Tetragonal Mn4Al3GaGe4 from first principles

This crystal was modelled from MnGaGe (P4/nmm) by replacing 75% of the Ga by Al in an ordered pattern.

We optimised the atoms and lattice with plane-wave r2SCAN, keeping the symmetry. For comparison we relaxed it with the hybrid HSE06.

Computing times, on virtual CPUs of a shared AMD EPYC server
Method | k-points | One run
r2SCAN | 6×6×6 | 2.8 min on 1 CPU
r2SCAN (second run) | 6×6×6 | 1.7 min on 1 CPU
HSE06 | 6×6×6 | 1.7 min on 16 CPUs
PBEsol+DMFT (w2dynamics) | 6×6×6 | not given
One run is the wall time to compute the 12-atom cell from scratch, at fixed geometry with those k-points, plus any analysis of its bands, orbitals and charges, which differs between methods. DMFT's k-points and times are for primitive cells, which can have fewer atoms, and one run covers its bands and all the iterations of its loop.

r2SCAN tends to overstate a metal's moments. The formation energy's elemental references include antiferromagnetic fcc Mn. HSE06 tends to make a metal's bands too wide and its moments too large, so a GGA is often nearer to measurement. Bulk Mn4Al3GaGe4 was computed with parallel spins. At its relaxed geometry under PBEsol, the lower of two antiparallel starts ends within 15 meV per magnetic atom, so the true order is left open. That test may not hold for r2SCAN, which finds much larger moments.

The crystal is tetragonal (I4mm). Its primitive cell in POSCAR format:
Mn4Al3GaGe4
1.0
-3.8748 3.8748 0
-3.8748 -3.8748 0
3.8748 0 5.9548
Mn Al Ga Ge
4 3 1 4
Direct
0.0003 0.0001 0.0004
0.5001 0.5003 0.0004
0.0003 0.5003 0.0004
0.5001 0.0001 0.0004
0.8993 0.8993 0.2985
0.3993 0.3993 0.2985
0.1005 0.6005 0.7011
0.6003 0.1003 0.7007
0.1087 0.1087 0.7175
0.6087 0.6087 0.7175
0.3912 0.8912 0.2824
0.8912 0.3912 0.2824

Property | Method and value
Formation energy (eV/atom) | r2SCAN gives −0.182
Spin moment per atom (μB) | r2SCAN gives 0.79, HSE06 gives 1.22
Volume per atom (Å³) | r2SCAN gives 14.90
Bulk modulus (GPa) | r2SCAN gives 105

It has no band gap in r2SCAN, and the states at the Fermi level are mainly Mn d. It has none in HSE06 either. PBEsol in a DFT program disagrees on the bulk modulus, giving 138 GPa. Dynamical mean-field theory (PBEsol+DMFT in w2dynamics; U = 6 eV and J = 0.76 eV on Mn d) describes the paramagnet at 600 K. Such results depend on U and J. The paramagnet is a bad metal, in which d electrons of Mn scatter too strongly to form quasiparticles, so it has no mass enhancement. It has unscreened d moments of up to 2.1 μB.

At 0 K, PBEsol in a DFT program finds no imaginary vibration at the zone centre. Its r2SCAN energy of mixing from MnGaGe and MnAlGe in the P4/nmm structure is +4 meV/atom.